Relaxed structures: In3Ga2Te5

One point defect at a time was put into In3Ga2Te5: Te-on-Ga antisite; Te-on-In antisite (site 2 of 2); In-on-Te antisite (site 1 of 3). The perfect cell has 30 atoms. Its lattice was held, and the atoms relaxed.

In3Ga2Te5 (C2/m), relaxed in r2SCAN+D3(BJ)-ATM:
{"group": "C2/m", "cell": {"a": 14.181, "b": 4.285, "c": 10.532, "beta": 119.49}, "sites": [["Ga", "4i", 0.1967, 0, 0.2979], ["In", "2c", 0, 0, 0.5], ["In", "4i", 0.0987, 0.5, 0.8927], ["Te", "2a", 0, 0, 0], ["Te", "4i", 0.1053, 0.5, 0.4026], ["Te", "4i", 0.2034, 0, 0.7983]]}

A neutral Te-on-Ga antisite in In3Ga2Te5 (C2/m), 30-atom cell, relaxed in r2SCAN:
30
Lattice="-7.1263 -6.4637 0.0088 -7.1263 6.4637 0.0088 5.1942 0 -9.2371" pbc="T T T"
Te -1.905 -2.159 -9.214
Te -1.905 2.159 -9.214
In -3.872 -4.317 -8.251
In -3.869 0 -8.254
In -3.872 4.317 -8.251
Te -5.82 -2.209 -7.414
Te 1.248 0 -7.352
Te -5.82 2.209 -7.414
Ga -0.676 -2.14 -6.481
Te -7.816 0 -6.456
Ga -0.676 2.14 -6.481
Te -2.596 -4.249 -5.459
Te -2.526 0 -5.537
Te -2.596 4.249 -5.459
In -4.558 -2.144 -4.594
In 2.578 0 -4.591
In -4.558 2.144 -4.594
Te -6.565 -4.317 -3.719
Te -6.565 4.317 -3.719
Te -6.441 0 -3.546
Ga -1.272 0 -2.806
Ga -8.389 -2.173 -2.705
Ga -8.389 2.173 -2.705
Te -3.164 -2.155 -1.866
Te -3.164 2.155 -1.866
Te -10.306 0 -1.845
In -5.156 -4.297 -1.01
In -5.156 4.297 -1.01
In -5.116 0 -0.912
Te -0.104 0 -0.206

A neutral Te-on-Ga antisite in In3Ga2Te5 (C2/m), 30-atom cell, relaxed in PBEsol:
30
Lattice="-7.0314 -6.3956 0.0151 -7.0314 6.3956 0.0151 5.1333 0 -9.1244" pbc="T T T"
Te -1.878 -2.138 -9.094
Te -1.878 2.138 -9.094
In -3.808 -4.288 -8.134
In -3.823 0 -8.142
In -3.808 4.288 -8.134
Te -5.757 -2.196 -7.307
Te -5.757 2.196 -7.307
Te 1.214 0 -7.236
Ga -0.666 -2.128 -6.406
Te -7.706 0 -6.377
Ga -0.666 2.128 -6.406
Te -2.467 0 -5.46
Te -2.537 -4.193 -5.37
Te -2.537 4.193 -5.37
In -4.503 -2.106 -4.53
In -11.51 0 -4.5
In -4.503 2.106 -4.53
Te -6.493 -4.266 -3.684
Te -6.493 4.266 -3.684
Te -6.4 0 -3.502
Ga -1.254 0 -2.777
Ga -8.272 -2.154 -2.658
Ga -8.272 2.154 -2.658
Te -3.094 -2.12 -1.847
Te -10.135 0 -1.82
Te -3.094 2.12 -1.847
In -5.078 -4.246 -1.007
In -5.078 4.246 -1.007
In -5.047 0 -0.89
Te -0.078 0 -0.196

A neutral Te-on-Ga antisite in In3Ga2Te5 (C2/m), 30-atom cell, relaxed in r2SCAN+D3(BJ)-ATM:
30
Lattice="-7.0907 -6.427 0.0108 -7.0907 6.427 0.0108 5.171 0 -9.1753" pbc="T T T"
Te -1.893 -2.147 -9.149
Te -1.893 2.147 -9.149
In -3.847 -4.298 -8.189
In -3.851 0 -8.194
In -3.847 4.298 -8.189
Te -5.792 -2.203 -7.362
Te -5.792 2.203 -7.362
Te 1.238 0 -7.295
Ga -0.671 -2.134 -6.436
Te -7.777 0 -6.418
Ga -0.671 2.134 -6.436
Te -2.503 0 -5.494
Te -2.579 -4.217 -5.413
Te -2.579 4.217 -5.413
In -4.538 -2.125 -4.564
In 2.569 0 -4.561
In -4.538 2.125 -4.564
Te -6.537 -4.29 -3.697
Te -6.537 4.29 -3.697
Te -6.421 0 -3.518
Ga -1.267 0 -2.789
Ga -8.344 -2.161 -2.684
Ga -8.344 2.161 -2.684
Te -3.142 -2.141 -1.854
Te -3.142 2.141 -1.854
Te -10.244 0 -1.83
In -5.129 -4.272 -1.005
In -5.129 4.272 -1.005
In -5.088 0 -0.903
Te -0.101 0 -0.207

A neutral Te-on-In antisite (site 2 of 2) in In3Ga2Te5 (C2/m), 30-atom cell, relaxed in r2SCAN:
{"group": "C2/m", "cell": {"a": 14.253, "b": 12.927, "c": 10.597, "beta": 119.42}, "sites": [["Ga", "4i", 0.1977, 0, 0.2963], ["Ga", "8j", 0.1952, 0.3306, 0.297], ["In", "4h", 0, 0.3325, 0.5], ["In", "4i", 0.0966, 0.5, 0.8915], ["In", "8j", 0.1002, 0.1658, 0.894], ["Te", "2a", 0, 0, 0], ["Te", "2c", 0, 0, 0.5], ["Te", "4g", 0, 0.3311, 0], ["Te", "4i", 0.1042, 0.5, 0.4027], ["Te", "4i", 0.2142, 0, 0.8094], ["Te", "8j", 0.1072, 0.1699, 0.3989], ["Te", "8j", 0.2018, 0.3327, 0.796]]}

A neutral Te-on-In antisite (site 2 of 2) in In3Ga2Te5 (C2/m), 30-atom cell, relaxed in PBEsol:
{"group": "C2/m", "cell": {"a": 14.063, "b": 12.791, "c": 10.469, "beta": 119.48}, "sites": [["Ga", "4i", 0.1967, 0, 0.2951], ["Ga", "8j", 0.1952, 0.3314, 0.2968], ["In", "4h", 0, 0.3328, 0.5], ["In", "4i", 0.0965, 0.5, 0.8902], ["In", "8j", 0.0997, 0.1661, 0.8925], ["Te", "2a", 0, 0, 0], ["Te", "2c", 0, 0, 0.5], ["Te", "4g", 0, 0.3316, 0], ["Te", "4i", 0.1074, 0.5, 0.4052], ["Te", "4i", 0.2125, 0, 0.8037], ["Te", "8j", 0.1097, 0.1697, 0.4009], ["Te", "8j", 0.2042, 0.3331, 0.796]]}

A neutral Te-on-In antisite (site 2 of 2) in In3Ga2Te5 (C2/m), 30-atom cell, relaxed in r2SCAN+D3(BJ)-ATM:
{"group": "C2/m", "cell": {"a": 14.181, "b": 12.854, "c": 10.532, "beta": 119.49}, "sites": [["Ga", "4i", 0.1974, 0, 0.2962], ["Ga", "8j", 0.1952, 0.3309, 0.2969], ["In", "4h", 0, 0.3325, 0.5], ["In", "4i", 0.0967, 0.5, 0.8915], ["In", "8j", 0.1001, 0.1658, 0.8935], ["Te", "2a", 0, 0, 0], ["Te", "2c", 0, 0, 0.5], ["Te", "4g", 0, 0.3311, 0], ["Te", "4i", 0.105, 0.5, 0.4033], ["Te", "4i", 0.2136, 0, 0.8077], ["Te", "8j", 0.1081, 0.1703, 0.3994], ["Te", "8j", 0.2025, 0.3328, 0.7959]]}

A neutral In-on-Te antisite (site 1 of 3) in In3Ga2Te5 (C2/m), 30-atom cell, relaxed in r2SCAN:
{"group": "C2/m", "cell": {"a": 14.253, "b": 12.927, "c": 10.597, "beta": 119.42}, "sites": [["Ga", "4i", 0.194, 0, 0.2981], ["Ga", "8j", 0.1993, 0.3344, 0.2985], ["In", "2a", 0, 0, 0], ["In", "2c", 0, 0, 0.5], ["In", "4h", 0, 0.3336, 0.5], ["In", "4i", 0.097, 0.5, 0.8931], ["In", "8j", 0.0958, 0.1627, 0.894], ["Te", "4g", 0, 0.3364, 0], ["Te", "4i", 0.1106, 0.5, 0.4136], ["Te", "4i", 0.2065, 0, 0.7974], ["Te", "8j", 0.1071, 0.1665, 0.4063], ["Te", "8j", 0.197, 0.328, 0.7994]]}

A neutral In-on-Te antisite (site 1 of 3) in In3Ga2Te5 (C2/m), 30-atom cell, relaxed in PBEsol:
{"group": "C2/m", "cell": {"a": 14.063, "b": 12.791, "c": 10.469, "beta": 119.48}, "sites": [["Ga", "4i", 0.1941, 0, 0.2933], ["Ga", "8j", 0.1973, 0.3341, 0.2974], ["In", "2a", 0, 0, 0], ["In", "2c", 0, 0, 0.5], ["In", "4h", 0, 0.3327, 0.5], ["In", "4i", 0.0967, 0.5, 0.8906], ["In", "8j", 0.0957, 0.1623, 0.8927], ["Te", "4g", 0, 0.3358, 0], ["Te", "4i", 0.1114, 0.5, 0.4127], ["Te", "4i", 0.2081, 0, 0.7968], ["Te", "8j", 0.1097, 0.1664, 0.4071], ["Te", "8j", 0.2002, 0.3279, 0.7993]]}

A neutral In-on-Te antisite (site 1 of 3) in In3Ga2Te5 (C2/m), 30-atom cell, relaxed in r2SCAN+D3(BJ)-ATM:
{"group": "C2/m", "cell": {"a": 14.181, "b": 12.854, "c": 10.532, "beta": 119.49}, "sites": [["Ga", "4i", 0.1935, 0, 0.2957], ["Ga", "8j", 0.1988, 0.3344, 0.2983], ["In", "2a", 0, 0, 0], ["In", "2c", 0, 0, 0.5], ["In", "4h", 0, 0.3332, 0.5], ["In", "4i", 0.0967, 0.5, 0.892], ["In", "8j", 0.0957, 0.1622, 0.8943], ["Te", "4g", 0, 0.3363, 0], ["Te", "4i", 0.1109, 0.5, 0.4133], ["Te", "4i", 0.2071, 0, 0.7973], ["Te", "8j", 0.1079, 0.1665, 0.4064], ["Te", "8j", 0.1977, 0.3277, 0.7993]]}
